Sc5Se4S (Immm)

The starting structure is a calculated one from the Alexandria database (agm006090344).

We optimised the atoms and lattice with plane-wave r2SCAN in our DFT code, keeping the symmetry. We then ran the hybrid HSE06 (our DFT code) on the result. For comparison we relaxed it with PBEsol (our DFT code) and the machine-learned potential PET-MAD-S 1.6.

Computing times, on virtual CPUs of a shared AMD EPYC server
Method | k-points | One run
r2SCAN (our DFT code) | 9×9×9 | 84 s on 2 CPUs
r2SCAN (VASP) | 9×9×9 | not given
PBEsol (our DFT code) | 9×9×9 | 84 s on 1 CPU
HSE06 (our DFT code) | 9×9×9 | 63 s on 16 CPUs
HSE12s (our DFT code) | 9×9×9 | 79 s on 16 CPUs
PET-MAD-S 1.6 | n/a | under 1 s on 1 CPU
One run is the wall time to compute the 10-atom cell from scratch, at fixed geometry with those k-points, plus any analysis of its bands, orbitals and charges, which differs between methods.

The formation energy's elemental references include the S8 molecule. HSE06 tends to make a metal's bands too wide and its moments too large, so a GGA is often nearer to measurement. The density of states is a broadened average over interpolated bands, and can be 20% or more from the value at the Fermi level itself.

data_Sc5Se4S
_symmetry_space_group_name_H-M 'Immm'
_symmetry_Int_Tables_number 71
_cell_length_a 3.818
_cell_length_b 5.412
_cell_length_c 19.184
_cell_angle_alpha 90
_cell_angle_beta 90
_cell_angle_gamma 90
loop_
_atom_site_label
_atom_site_fract_x
_atom_site_fract_y
_atom_site_fract_z
S1 0 0.5 0
Sc1 0 0 0
Sc2 0 0 0.2017
Sc3 0 0 0.4096
Se1 0.5 0 0.1006
Se2 0 0.5 0.1965

Formation energy (eV/atom): r2SCAN gives −1.881, PBEsol gives −1.742, PET-MAD-S 1.6 gives −1.881
Volume per atom (Å³): r2SCAN gives 19.82, PBEsol gives 19.11, PET-MAD-S 1.6 gives 19.76
Bulk modulus (GPa): PBEsol gives 94, PET-MAD-S 1.6 gives 90
Density of states at E_F (states/eV per atom): r2SCAN gives 0.60, HSE06 gives 0.49, PBEsol gives 0.58
Shear modulus (GPa): PBEsol gives 46, PET-MAD-S 1.6 gives 49
Debye temperature from elasticity (K): PBEsol gives 377, PET-MAD-S 1.6 gives 389

It has no band gap in r2SCAN, and the states at the Fermi level are mainly Sc d. It has none in HSE06 or HSE12s either.

At 0 K, PBEsol finds no imaginary vibration at the zone centre.